Relaxed structures: GaAl3

In GaAl3, a fraction x of the Ga atoms was replaced by In. Every composition used one cell of 8 atoms with 2 of these sites, and the atoms and the lattice relaxed.

GaAl3 (Cmmm), relaxed in PBEsol (VASP):
{"group": "Cmmm", "cell": {"a": 5.672, "b": 8.118, "c": 2.846}, "sites": [["Al", "2b", 0, 0.5, 0], ["Al", "4f", 0.25, 0.25, 0.5], ["Ga", "2a", 0, 0, 0]]}

InAl3 (Cmmm), relaxed in PBEsol (VASP):
{"group": "Cmmm", "cell": {"a": 5.944, "b": 8.369, "c": 3.001}, "sites": [["Al", "2b", 0, 0.5, 0], ["Al", "4f", 0.25, 0.25, 0.5], ["In", "2a", 0, 0, 0]]}
